Tetragonal Zr4RhGe from first principles

The starting structure is a calculated one from the Alexandria database (agm005931966).

How was it computed?
The geometry is from r2SCAN (our DFT code, 500 eV cutoff) under symmetry constraints. Values from the hybrid HSE06 (our DFT code) follow a separate relaxation.

Computing times, on virtual CPUs of a shared AMD EPYC server
Method | k-points | One run
r2SCAN (our DFT code) | 8×8×8 | 60 s on 1 CPU
OFR2 (VASP) | 8×8×8 | not given
r2SCAN+SOC (our DFT code) | 8×8×8 | 79 s on 2 CPUs
HSE06 (our DFT code) | 7×7×7 | 66 s on 6 CPUs
One run is the wall time to compute the 6-atom cell from scratch, at fixed geometry with those k-points, plus any analysis of its bands, orbitals and charges, which differs between methods.

The plasma energy is the unscreened one, from the bands' slopes on the Fermi surface, which was sampled on a fine grid of its own, and not on the k-mesh. It is not the plasmon's energy, which is shifted by transitions between bands. Among metals that have been measured, Drude fits to optical data mostly come within 10% of such values for simple and noble metals. They are up to about 40% lower for transition metals and their compounds, and lower still for strongly correlated ones. The mean over directions is a root mean square, and can be far from the value in any one direction: here the values in the basal plane and along c differ by a factor of up to 2.3. The resistivity is only the part that phonons cause in a perfect, ordered crystal, by the Boltzmann equation with harmonic phonons and no thermal expansion. In tests, half of 74 compounds measured 1.1 to 2 times r2SCAN's value, or 1.2 to 2.1 times PBEsol's, in part from their defects. A quarter measured more, carbides often several times as much, and a few about a third less than was computed. With a mean free path under about 3 nm a real metal's resistivity begins to saturate. That is left out, and may be why PBEsol puts titanium's and vanadium's about 25% high. Vanadium's is 60% high in r2SCAN, which makes its coupling too strong. The mean over directions is the inverse of the mean conductivity, and is near a polycrystal's value. HSE06 tends to make a metal's bands too wide and its moments too large, so a GGA is often nearer to measurement.

Where are the atoms?
data_Zr4RhGe
_symmetry_space_group_name_H-M 'I422'
_symmetry_Int_Tables_number 97
_cell_length_a 6.616
_cell_length_b 6.616
_cell_length_c 5.431
_cell_angle_alpha 90
_cell_angle_beta 90
_cell_angle_gamma 90
loop_
_atom_site_label
_atom_site_fract_x
_atom_site_fract_y
_atom_site_fract_z
Ge1 0 0 0.5
Zr1 0.1593 0.3407 0.25
Rh1 0 0 0

What is known of its stability?
At 0 K, r2SCAN finds no imaginary vibration in a supercell of 48 atoms.

What does the calculation predict?
Property | r2SCAN | HSE06
Formation energy (eV/atom) | −0.672 | −0.709
Volume per atom (Å³) | 19.81 | 19.68
Resistivity from phonons at 300 K (mean over directions), in μΩ cm | 101 | n/a
Drude plasma energy (mean over directions), in eV | 2.74 | n/a

It has no band gap in r2SCAN, and the states at the Fermi level are mainly Zr d. It has none in HSE06 either.